Relaxed structures: Zr2CSe

Films of Zr2CSe with (11-20) faces were cut to different thicknesses. Each has the bulk's composition, and bare surfaces. Indices refer to the conventional cell of the ordered crystal (R-3m). The in-plane lattice was held at the bulk's, and all atoms relaxed.

The (11-20) surface of Zr2CSe (R-3m), 3.5 Å film, relaxed in PBEsol (Quantum ESPRESSO):
8
Lattice="6.5705 0.0022 0 -1.8159 5.6973 0 0 0 14.7254" pbc="T T F"
Se -0.908 2.849 5.937
C 3.285 0.001 6.887
Zr 1.379 1.257 6.889
Zr 3.375 4.443 6.889
Zr 4.283 1.594 7.836
C 2.377 2.85 7.838
Zr 0.471 4.106 7.836
Se 0 0 8.788

The (11-20) surface of Zr2CSe (R-3m), 5.2 Å film, relaxed in PBEsol (Quantum ESPRESSO):
12
Lattice="6.5705 0.0022 0 -1.8159 5.6973 0 0 0 16.4509" pbc="T T F"
Se -0.908 2.849 6.181
C 3.285 0.001 6.687
Zr 1.605 1.439 6.654
Zr 3.15 4.26 6.654
Se 0 0 8.225
Zr 4.233 1.376 8.225
C 2.377 2.85 8.225
Zr 0.521 4.323 8.225
C 3.285 0.001 9.764
Zr 1.605 1.439 9.796
Zr 3.15 4.26 9.796
Se -0.908 2.849 10.269

The (11-20) surface of Zr2CSe (R-3m), 6.9 Å film, relaxed in PBEsol (Quantum ESPRESSO):
16
Lattice="6.5705 0.0022 0 -1.8159 5.6973 0 0 0 18.1763" pbc="T T F"
Se -0.908 2.849 6.216
C 3.285 0.001 6.705
Zr 1.605 1.462 6.654
Zr 3.149 4.237 6.654
Se 0 0 8.143
Zr 4.173 1.353 8.227
C 2.377 2.85 8.21
Zr 0.582 4.347 8.227
Zr 1.49 1.498 9.949
Zr 3.265 4.201 9.949
C 3.285 0.001 9.966
Se -0.908 2.849 10.033
Zr 4.057 1.389 11.522
C 2.377 2.85 11.471
Zr 0.697 4.311 11.522
Se 0 0 11.96
